Relaxed structures: Zr3Fe2Cu

In Zr3Fe2Cu, every Fe atom was replaced by Cr, Mn or Ru. Each began in the structure of Zr3Fe2Cu, and the atoms and the lattice relaxed within its symmetry.

Zr3Cr2Cu (Cmmm), spin-polarized, relaxed in PBEsol (GPAW):
{"group": "Cmmm", "cell": {"a": 4.608, "b": 13.337, "c": 3.234}, "sites": [["Cr", "4j", 0, 0.1673, 0.5], ["Cu", "2c", 0, 0.5, 0.5], ["Zr", "2a", 0, 0, 0], ["Zr", "4i", 0, 0.3304, 0]]}

Zr3Mn2Cu (Cmmm), relaxed in PBEsol (GPAW):
{"group": "Cmmm", "cell": {"a": 4.539, "b": 13.239, "c": 3.18}, "sites": [["Cu", "2c", 0, 0.5, 0.5], ["Mn", "4j", 0, 0.1657, 0.5], ["Zr", "2a", 0, 0, 0], ["Zr", "4i", 0, 0.3277, 0]]}

Zr3Ru2Cu (Cmmm), relaxed in PBEsol (GPAW):
{"group": "Cmmm", "cell": {"a": 4.568, "b": 13.769, "c": 3.215}, "sites": [["Cu", "2c", 0, 0.5, 0.5], ["Ru", "4j", 0, 0.1666, 0.5], ["Zr", "2a", 0, 0, 0], ["Zr", "4i", 0, 0.3328, 0]]}

Zr3Ru2Cu (Cmmm), held on the lattice of Zr3Fe2Cu, relaxed in r2SCAN (VASP):
{"group": "Cmmm", "cell": {"a": 4.542, "b": 13.58, "c": 3.154}, "sites": [["Cu", "2c", 0, 0.5, 0.5], ["Ru", "4j", 0, 0.1668, 0.5], ["Zr", "2a", 0, 0, 0], ["Zr", "4i", 0, 0.3338, 0]]}

Zr3Ru2Cu (Cmmm), held on the lattice of Zr3Fe2Cu, relaxed in PBEsol (GPAW):
{"group": "Cmmm", "cell": {"a": 4.511, "b": 13.438, "c": 3.125}, "sites": [["Cu", "2c", 0, 0.5, 0.5], ["Ru", "4j", 0, 0.1667, 0.5], ["Zr", "2a", 0, 0, 0], ["Zr", "4i", 0, 0.3334, 0]]}
